Relaxed structures: Al3B2As5

In Al3B2As5, every B atom was replaced by Ga or In. Each began in the structure of Al3B2As5, and the atoms and the lattice relaxed within its symmetry.

Al3B2As5 (Imm2), relaxed in WC (GPAW):
{"group": "Imm2", "cell": {"a": 3.713, "b": 18.688, "c": 5.441}, "sites": [["Al", "2b", 0, 0.5, 0.0003], ["Al", "4d", 0, 0.3002, 0.9978], ["As", "2a", 0, 0, 0.7877], ["As", "4d", 0, 0.1856, 0.7781], ["As", "4d", 0, 0.4001, 0.7074], ["B", "4d", 0, 0.0939, 0.9977]]}

Al3B2As5 (Imm2), relaxed in TM (VASP):
{"group": "Imm2", "cell": {"a": 3.696, "b": 18.621, "c": 5.421}, "sites": [["Al", "2a", 0, 0, 0.0002], ["Al", "4d", 0, 0.2, 0.9973], ["As", "2b", 0, 0.5, 0.7875], ["As", "4d", 0, 0.0999, 0.7078], ["As", "4d", 0, 0.3145, 0.7778], ["B", "4d", 0, 0.4062, 0.9983]]}

Al3B2As5 (Imm2), relaxed in PBE0 (our DFT code):
{"group": "Imm2", "cell": {"a": 3.712, "b": 18.681, "c": 5.435}, "sites": [["Al", "2b", 0, 0.5, 0.9998], ["Al", "4d", 0, 0.3004, 0.0017], ["As", "2a", 0, 0, 0.213], ["As", "4d", 0, 0.186, 0.2222], ["As", "4d", 0, 0.4002, 0.2919], ["B", "4d", 0, 0.0942, 0.0027]]}

Al3Ga2As5 (Imm2), relaxed in HSE06 (our DFT code):
{"group": "Imm2", "cell": {"a": 4.02, "b": 20.096, "c": 5.681}, "sites": [["Al", "2a", 0, 0, 0.9999], ["Al", "4d", 0, 0.2001, 0.0002], ["As", "2b", 0, 0.5, 0.749], ["As", "4d", 0, 0.1001, 0.7508], ["As", "4d", 0, 0.2999, 0.7496], ["Ga", "4d", 0, 0.4001, 0]]}

Al3Ga2As5 (Imm2), relaxed in PBEsol (our DFT code):
{"group": "Imm2", "cell": {"a": 4.011, "b": 20.048, "c": 5.665}, "sites": [["Al", "2b", 0, 0.5, 0.0002], ["Al", "4d", 0, 0.2999, 0.9997], ["As", "2a", 0, 0, 0.2505], ["As", "4d", 0, 0.1998, 0.2499], ["As", "4d", 0, 0.3999, 0.2501], ["Ga", "4d", 0, 0.0998, 0]]}

Al3Ga2As5 (Imm2), relaxed in WC (GPAW):
{"group": "Imm2", "cell": {"a": 4.023, "b": 20.106, "c": 5.68}, "sites": [["Al", "2a", 0, 0, 0.0002], ["Al", "4d", 0, 0.2001, 0.9997], ["As", "2b", 0, 0.5, 0.2515], ["As", "4d", 0, 0.1001, 0.2487], ["As", "4d", 0, 0.2998, 0.2507], ["Ga", "4d", 0, 0.4001, 0]]}

Al3Ga2As5 (Imm2), relaxed in TM (VASP):
{"group": "Imm2", "cell": {"a": 3.999, "b": 19.983, "c": 5.654}, "sites": [["Al", "2a", 0, 0, 0.9999], ["Al", "4d", 0, 0.2, 0.9997], ["As", "2b", 0, 0.5, 0.2505], ["As", "4d", 0, 0.1, 0.2495], ["As", "4d", 0, 0.2999, 0.2504], ["Ga", "4d", 0, 0.3999, 0.0001]]}

Al3Ga2As5 (Imm2), relaxed in PBE0 (our DFT code):
{"group": "Imm2", "cell": {"a": 4.017, "b": 20.082, "c": 5.678}, "sites": [["Al", "2b", 0, 0.5, 0.0002], ["Al", "4d", 0, 0.2999, 0.9998], ["As", "2a", 0, 0, 0.2508], ["As", "4d", 0, 0.2, 0.2503], ["As", "4d", 0, 0.3999, 0.2494], ["Ga", "4d", 0, 0.0999, 0.0001]]}

Al3In2As5 (Imm2), relaxed in HSE06 (our DFT code):
{"group": "Imm2", "cell": {"a": 4.13, "b": 20.652, "c": 5.85}, "sites": [["Al", "2b", 0, 0.5, 0.9979], ["Al", "4d", 0, 0.2991, 0.0013], ["As", "2a", 0, 0, 0.2659], ["As", "4d", 0, 0.2063, 0.2659], ["As", "4d", 0, 0.3999, 0.2257], ["In", "4d", 0, 0.1028, 0.0002]]}

Al3In2As5 (Imm2), relaxed in WC (GPAW):
{"group": "Imm2", "cell": {"a": 4.129, "b": 20.623, "c": 5.831}, "sites": [["Al", "2b", 0, 0.5, 0.9979], ["Al", "4d", 0, 0.2992, 0.0008], ["As", "2a", 0, 0, 0.2656], ["As", "4d", 0, 0.2062, 0.2655], ["As", "4d", 0, 0.3999, 0.2266], ["In", "4d", 0, 0.1028, 0.0004]]}

Al3In2As5 (Imm2), relaxed in r2SCAN+rVV10 (VASP):
{"group": "Imm2", "cell": {"a": 4.117, "b": 20.587, "c": 5.829}, "sites": [["Al", "2b", 0, 0.5, 0.0022], ["Al", "4d", 0, 0.2992, 0.9989], ["As", "2a", 0, 0, 0.7335], ["As", "4d", 0, 0.2065, 0.7336], ["As", "4d", 0, 0.3999, 0.7751], ["In", "4d", 0, 0.1029, 0.9996]]}

Al3In2As5 (Imm2), relaxed in TM (VASP):
{"group": "Imm2", "cell": {"a": 4.109, "b": 20.556, "c": 5.816}, "sites": [["Al", "2a", 0, 0, 0.0023], ["Al", "4d", 0, 0.2007, 0.9992], ["As", "2b", 0, 0.5, 0.7336], ["As", "4d", 0, 0.1, 0.7756], ["As", "4d", 0, 0.2932, 0.7332], ["In", "4d", 0, 0.3969, 0.9991]]}

Al3In2As5 (Imm2), relaxed in PBE0 (our DFT code):
{"group": "Imm2", "cell": {"a": 4.127, "b": 20.638, "c": 5.847}, "sites": [["Al", "2b", 0, 0.5, 0.0021], ["Al", "4d", 0, 0.2991, 0.9987], ["As", "2a", 0, 0, 0.7342], ["As", "4d", 0, 0.2063, 0.7343], ["As", "4d", 0, 0.3999, 0.7741], ["In", "4d", 0, 0.1028, 0.9997]]}
